RbCdIrBrCl5 (P1)

This crystal was modelled from RbCdIrCl6 (P312) by replacing 16.7% of the Cl by Br in an ordered pattern.

HSE06: hybrid DFT (our DFT code), gave the structure
r2SCAN: meta-GGA DFT (our DFT code), relaxed for itself
MACE-MPA-0+D3(BJ): machine-learned potential, relaxed for itself

Computing times, on virtual CPUs of a shared AMD EPYC server
Method | k-points | One run
HSE06 (our DFT code) | 4×4×3 | 1.9 min on 2 CPUs
r2SCAN (our DFT code) | 5×5×4 | 2.9 min on 1 CPU
LAK (VASP) | 5×5×4 | not given
TM (VASP) | 5×5×4 | not given
HISS (our DFT code) | 3×3×2 | 1.8 min on 1 CPU
MACE-MPA-0+D3(BJ) | n/a | under 1 s on 1 CPU
One run is the wall time to compute the 9-atom cell from scratch, at fixed geometry with those k-points, plus any analysis of its bands, orbitals and charges, which differs between methods. Semilocal runs correct the energies, forces and stresses of HSE06 (our DFT code) and HISS (our DFT code) for a coarse k-mesh, and a single run's time leaves them out.

Spin-orbit coupling is left out of the properties listed below, though the crystal holds Ir. The formation energy's elemental references include the Br2 molecule.

{"space_group": "P1 (No. 1)", "abc_angstrom": [6.559, 6.646, 7.374], "angles": [88.36, 86.09, 60.63], "sites": [["Br", "1a", 0.3941, 0.9631, 0.2993], ["Cl", "1a", 0.9863, 0.6525, 0.3213], ["Cl", "1a", 0.6809, 0.374, 0.3243], ["Cl", "1a", 0.9532, 0.3951, 0.6931], ["Cl", "1a", 0.6355, 0.9674, 0.6846], ["Cl", "1a", 0.3738, 0.6484, 0.6862], ["Rb", "1a", 0.967, 0.0017, 0.9878], ["Cd", "1a", 0.3373, 0.3326, 0.5008], ["Ir", "1a", 0.6721, 0.6651, 0.5027]]}

Property | HSE06 | r2SCAN | MACE-MPA-0+D3(BJ)
Band gap (eV) | 3.67 | 2.48 | n/a
Formation energy (eV/atom) | −1.190 | −1.261 | −1.194
Volume per atom (Å³) | 31.05 | 30.59 | 30.07
Bulk modulus (GPa) | n/a | n/a | 16
Harmonic-mean electron mass (m_e) | n/a | 2.611 | n/a
Shear modulus (GPa) | n/a | n/a | 7

In HSE06 the gap is nearly direct.

At 0 K, HSE06 finds no imaginary vibration at the zone centre, though MACE-MPA-0+D3(BJ) finds a vibration that is very soft or unstable.